Trigonal HfAl2C2 from first principles

This crystal was modelled from HfTi2C2 (P3m1; itself made from Ti3C2 by substitution) by replacing Ti by Al.

Method
GPAW relaxed the cell in PBEsol, with GPAW's PBE PAW data sets, plane waves to 550 eV, Gaussian smearing of 0.1 eV. A copy was also relaxed with the machine-learned potential PET-OMat-S.

Computing times, on virtual CPUs of a shared Intel Xeon server
Method | k-points | One run
PBEsol (GPAW) | 12×12×2 | 63 s on 6 CPUs
r2SCAN (VASP) | 12×12×2 | not given
PET-OMat-S | n/a | under 1 s on 1 CPU
One run is the wall time to compute the 10-atom cell from scratch, at fixed geometry with those k-points, plus any analysis of its bands, orbitals and charges, which differs between methods.

A machine-learned potential finds that this structure, once disturbed, distorts and gains at least 121 meV per atom. The formation energy's elemental references include diamond-cubic C. The density of states is a broadened average over interpolated bands, and can be 20% or more from the value at the Fermi level itself.

Structure
data_HfAl2C2
_symmetry_space_group_name_H-M 'P3m1'
_symmetry_Int_Tables_number 156
_cell_length_a 3.195
_cell_length_b 3.195
_cell_length_c 14.83
_cell_angle_alpha 90
_cell_angle_beta 90
_cell_angle_gamma 120
loop_
_atom_site_label
_atom_site_fract_x
_atom_site_fract_y
_atom_site_fract_z
C1 0.3333 0.6667 0.9069
C2 0 0 0.4194
C3 0.3333 0.6667 0.6084
C4 0 0 0.0751
Al1 0 0 0.8493
Al2 0.3333 0.6667 0.1298
Al3 0 0 0.6696
Al4 0.6667 0.3333 0.9891
Hf1 0.3333 0.6667 0.3384
Hf2 0.6667 0.3333 0.5139

Stability
At 0 K, PET-OMat-S finds it unstable, with imaginary vibration at the zone centre (down to 43i cm⁻¹).

Properties
Method | Formation energy (eV/atom) | Volume per atom (Å³) | Density of states at E_F (states/eV per atom)
PBEsol | −0.151 | 13.11 | 0.41
PET-OMat-S | −0.182 | 13.23 | n/a

It has no band gap in PBEsol, and the states at the Fermi level are mainly Hf d and C p. RPA@r2SCAN in the program VASP has no result, as it didn't converge within the allowed steps.